Relaxed structures: Ni2Ga3

In Ni2Ga3, every Ni atom was replaced by Ag or Pt. Each began in the structure of Ni2Ga3, and the atoms and the lattice relaxed within its symmetry.

Ni2Ga3 (P-3m1), relaxed in PBE (VASP):
{"group": "P-3m1", "cell": {"a": 4.071, "c": 4.934}, "sites": [["Ga", "1a", 0, 0, 0], ["Ga", "2d", "1/3", "2/3", 0.6399], ["Ni", "2d", "1/3", "2/3", 0.1418]]}

Ni2Ga3 (P-3m1), relaxed in PBEsol (GPAW):
{"group": "P-3m1", "cell": {"a": 4.018, "c": 4.87}, "sites": [["Ga", "1a", 0, 0, 0], ["Ga", "2d", "1/3", "2/3", 0.6405], ["Ni", "2d", "1/3", "2/3", 0.1419]]}

Ni2Ga3 (P-3m1), relaxed in r2SCAN (VASP):
{"group": "P-3m1", "cell": {"a": 4.009, "c": 4.871}, "sites": [["Ga", "1a", 0, 0, 0], ["Ga", "2d", "1/3", "2/3", 0.6408], ["Ni", "2d", "1/3", "2/3", 0.1426]]}

Ag2Ga3 (P-3m1), relaxed in r2SCAN (VASP):
{"group": "P-3m1", "cell": {"a": 4.391, "c": 5.596}, "sites": [["Ag", "2d", "1/3", "2/3", 0.1648], ["Ga", "1a", 0, 0, 0], ["Ga", "2d", "1/3", "2/3", 0.6372]]}

Pt2Ga3 (P-3m1), relaxed in PBE (VASP):
{"group": "P-3m1", "cell": {"a": 4.308, "c": 5.293}, "sites": [["Ga", "1a", 0, 0, 0], ["Ga", "2d", "1/3", "2/3", 0.6435], ["Pt", "2d", "1/3", "2/3", 0.164]]}

Ag2Ga3 (P-3m1), held on the lattice of Ni2Ga3, relaxed in PBE (VASP):
{"group": "P-3m1", "cell": {"a": 4.071, "c": 4.934}, "sites": [["Ag", "2d", "1/3", "2/3", 0.1604], ["Ga", "1a", 0, 0, 0], ["Ga", "2d", "1/3", "2/3", 0.6397]]}

Ag2Ga3 (P-3m1), held on the lattice of Ni2Ga3, relaxed in PBEsol (GPAW):
{"group": "P-3m1", "cell": {"a": 4.018, "c": 4.87}, "sites": [["Ag", "2d", "1/3", "2/3", 0.1619], ["Ga", "1a", 0, 0, 0], ["Ga", "2d", "1/3", "2/3", 0.6415]]}
